Crystal record: CsTlTiCl5Br (Imm2)

This crystal was modelled from Rb2GeCl5Br (I4mm) by replacing 50% of the Rb by Tl in an ordered pattern, then replacing Rb by Cs, then replacing Ge by Ti.

We optimised the atoms and lattice with plane-wave HSE06 in our DFT code, keeping the symmetry. For comparison we relaxed it with r2SCAN (our DFT code), r2SCAN+SOC (our DFT code) and the machine-learned potential SevenNet-0.

Computing times, on virtual CPUs of a shared AMD EPYC server
Method | k-points | One run
HSE06 (our DFT code) | 5×5×5 | 96 s on 4 CPUs
r2SCAN (our DFT code) | 5×5×5 | 96 s on 1 CPU
r2SCAN+SOC (our DFT code) | 5×5×5 | 2.5 min on 2 CPUs
r2SCANh (VASP) | 2×2×2 | not given
SevenNet-0 | n/a | under 1 s on 1 CPU
One run is the wall time to compute the 9-atom cell from scratch, at fixed geometry with those k-points, plus any analysis of its bands, orbitals and charges, which differs between methods. Semilocal runs correct the energies, forces and stresses of r2SCANh (VASP) for a coarse k-mesh, and a single run's time leaves them out.

The formation energy's elemental references include the Br2 molecule.

Orthorhombic, Imm2 (No. 44), with a = 7.169 Å, b = 7.526 Å, c = 10.544 Å
Cl 2a (0, 0, 0.9684), 8e (0.269, 0.281, 0.2437)
Ti 2a (0, 0, 0.7477)
Br 2a (0, 0, 0.5066)
Tl 2b (0, 1/2, 0.0357)
Cs 2b (1/2, 0, 0.0051)

Property | Method and value
Band gap (eV) | HSE06 gives 3.15, r2SCAN gives 2.11, r2SCAN+SOC gives 2.04
Formation energy (eV/atom) | HSE06 gives −1.703, r2SCAN gives −1.838, r2SCAN+SOC gives −1.816, SevenNet-0 gives −1.652
Volume per atom (Å³) | HSE06 gives 31.60, r2SCAN gives 29.53, r2SCAN+SOC gives 29.56, SevenNet-0 gives 32.56
Bulk modulus (GPa) | SevenNet-0 gives 8
Harmonic-mean hole mass (m_e) | r2SCAN+SOC gives 1.42
Highest TO phonon at Γ (cm⁻¹) | HSE06 gives 332, r2SCAN gives 328, SevenNet-0 gives 298

In HSE06 the gap is nearly direct. LDA in the program GPAW disagrees on the volume per atom, giving 25.48 Å³.

At 0 K, HSE06 finds a vibration that is very soft or unstable, though r2SCAN finds no imaginary vibration at the zone centre.